Relaxed structures: Cd5STe4

Films of Cd5STe4 with (11-20) faces were cut to different thicknesses. Each has the bulk's composition, and bare surfaces. Indices refer to the conventional cell of the ordered crystal (R3m). On the cubic axes of the simpler crystal in which S and Te aren't told apart, (11-20) is of the type {110}. The in-plane lattice was held at the bulk's, and all atoms relaxed.

Cd5STe4 (R3m), relaxed in LDA (Quantum ESPRESSO):
{"group": "R3m", "cell": {"a": 4.452, "c": 54.518}, "sites": [["Cd", "3a", 0, 0, 0.0001], ["Cd", "3a", 0, 0, 0.1949], ["Cd", "3a", 0, 0, 0.4026], ["Cd", "3a", 0, 0, 0.5976], ["Cd", "3a", 0, 0, 0.8051], ["S", "3a", 0, 0, 0.851], ["Te", "3a", 0, 0, 0.0509], ["Te", "3a", 0, 0, 0.246], ["Te", "3a", 0, 0, 0.4534], ["Te", "3a", 0, 0, 0.6484]]}

The (11-20) surface of Cd5STe4 (R3m), 4.5 Å film, relaxed in LDA (Quantum ESPRESSO):
20
Lattice="18.3537 0.0004 0 -1.0802 7.6356 0 0 0 15.2263" pbc="T T F"
Te 12.005 0.041 6.156
Te 4.517 1.911 6.188
Te 15.257 3.203 6.154
Te 0.151 6.382 6.154
S 7.746 4.78 6.684
Cd 17.649 4.008 7.244
Cd 2.553 7.166 7.23
Cd 14.395 0.835 7.255
Cd 6.936 2.548 7.298
Cd 10.016 5.398 7.373
Cd 10.556 1.58 7.853
Cd 6.395 6.365 7.929
Cd 18.189 0.191 7.982
Cd 3.093 3.348 7.996
Cd 13.855 4.652 7.972
S 8.286 0.962 8.542
Te 3.977 5.729 9.038
Te 0.691 2.564 9.072
Te 11.465 3.858 9.07
Te 14.717 7.02 9.073

The (11-20) surface of Cd5STe4 (R3m), 6.7 Å film, relaxed in LDA (Quantum ESPRESSO):
30
Lattice="18.3537 0.0004 0 -1.0802 7.6356 0 0 0 17.4526" pbc="T T F"
Te 11.691 0.357 6.244
Te 15.078 3.428 6.229
Te -0.002 6.551 6.233
Te 4.506 1.995 6.255
S 7.608 4.843 6.661
Cd 14.273 0.916 6.946
Cd 17.648 4.009 6.942
Cd 2.57 7.13 6.932
Cd 9.937 5.476 7.006
Cd 7.04 2.503 7.145
S 8.228 0.963 8.726
Cd 10.76 1.232 8.726
Te 0.766 2.536 8.726
Cd 3.564 2.871 8.726
Te 11.433 3.956 8.726
Cd 14.222 4.305 8.726
Te 4.008 5.64 8.726
Cd 6.776 6.031 8.726
Te 14.673 7.075 8.726
Cd -0.882 7.423 8.726
Cd 7.04 2.503 10.308
Cd 9.937 5.476 10.447
Cd 14.273 0.916 10.507
Cd 17.648 4.009 10.511
Cd 2.57 7.13 10.52
S 7.608 4.843 10.792
Te 11.691 0.357 11.209
Te 4.506 1.995 11.197
Te 15.078 3.428 11.224
Te -0.002 6.551 11.22

The (11-20) surface of Cd5STe4 (R3m), 8.9 Å film, relaxed in LDA (Quantum ESPRESSO):
40
Lattice="18.3537 0.0004 0 -1.0802 7.6356 0 0 0 19.6789" pbc="T T F"
Te 11.714 0.307 6.144
Te 15.053 3.418 6.137
Te 0.067 6.531 6.132
Te 4.553 1.984 6.185
S 7.596 4.841 6.784
Cd 14.226 0.96 7.028
Cd 17.561 4.082 7.01
Cd 2.567 7.188 7.04
Cd 9.91 5.527 7.163
Cd 6.964 2.53 7.364
Cd 10.689 1.313 8.502
Cd 3.401 3.002 8.469
Cd 14.103 4.404 8.526
Cd -0.951 7.531 8.486
Cd 6.731 6.103 8.73
Te 0.655 2.618 8.808
Te 14.646 7.13 8.787
S 8.207 1.008 8.867
Te 11.359 3.992 8.879
Te 3.965 5.708 8.862
Te 11.899 0.175 10.8
Te 4.505 1.89 10.816
S 7.667 4.826 10.812
Cd 7.271 2.286 10.949
Te 15.186 3.313 10.892
Te 0.115 6.436 10.871
Cd 14.644 0.586 11.153
Cd -0.411 3.713 11.193
Cd 10.149 5.131 11.177
Cd 2.861 6.82 11.21
Cd 6.424 6.348 12.315
Cd 10.45 1.709 12.516
Cd 3.107 3.37 12.639
Cd 18.101 0.264 12.669
Cd 13.686 4.778 12.651
S 8.136 1.023 12.895
Te 0.607 2.713 13.547
Te 11.174 4.124 13.535
Te 4.013 5.801 13.494
Te 14.513 7.235 13.542
